Computed properties of W2MoSi5C8 (R3m)

The starting structure is that of SiC (R3m), with 1/4 of the Si replaced by W and 1/8 of the Si replaced by Mo in one ordered arrangement.

The geometry is from r2SCAN (our DFT code, 500 eV cutoff) under symmetry constraints. Single-point runs followed with the hybrid HSE06 (our DFT code). Values from PBEsol (our DFT code) and the machine-learned potential PET-OMAD-S follow a separate relaxation.

Computing times, on virtual CPUs of a shared Intel Xeon server
Method | k-points | One run
r2SCAN (our DFT code) | 11×11×11 | 1.8 min on 6 CPUs
r2SCAN (VASP) | 11×11×11 | not given
PBEsol (our DFT code) | 11×11×11 | 2 min on 4 CPUs
r2SCAN+SOC (our DFT code) | 11×11×11 | 8.7 min on 6 CPUs
HSE06 (our DFT code) | 10×10×10 | 6 min on 16 CPUs
PET-OMAD-S | n/a | under 1 s on 1 CPU
One run is the wall time to compute the 16-atom cell from scratch, at fixed geometry with those k-points, plus any analysis of its bands, orbitals and charges, which differs between methods.

The formation energy's elemental references include diamond-cubic C. HSE06 tends to make a metal's bands too wide and its moments too large, so a GGA is often nearer to measurement. The density of states is a broadened average over interpolated bands, and can be 20% or more from the value at the Fermi level itself.

Formation energy (eV/atom): r2SCAN gives 0.095, PBEsol gives 0.156, PET-OMAD-S gives 0.148
Bulk modulus (GPa): PET-OMAD-S gives 219
Density of states within 0.4 eV of E_F (states/eV per atom): r2SCAN gives 0.31, PBEsol gives 0.34, HSE06 gives 0.24

At 0 K, PET-OMAD-S finds no imaginary vibration in a supercell of 64 atoms. In r2SCAN it is unstable against its elements.

data_W2MoSi5C8
_symmetry_space_group_name_H-M 'R3m'
_symmetry_Int_Tables_number 160
_cell_length_a 3.098
_cell_length_b 3.098
_cell_length_c 65.267
_cell_angle_alpha 90
_cell_angle_beta 90
_cell_angle_gamma 120
loop_
_atom_site_label
_atom_site_fract_x
_atom_site_fract_y
_atom_site_fract_z
C1 0 0 0.0337
C2 0 0 0.5293
C3 0 0 0.901
C4 0 0 0.2816
C5 0 0 0.1575
C6 0 0 0.6532
C7 0 0 0.7389
C8 0 0 0.4522
Si1 0 0 0.128
Si2 0 0 0.6235
Si3 0 0 0.5
Si4 0 0 0.7087
Si5 0 0 0.8718
Mo1 0 0 0.0008
W1 0 0 0.4197
W2 0 0 0.2489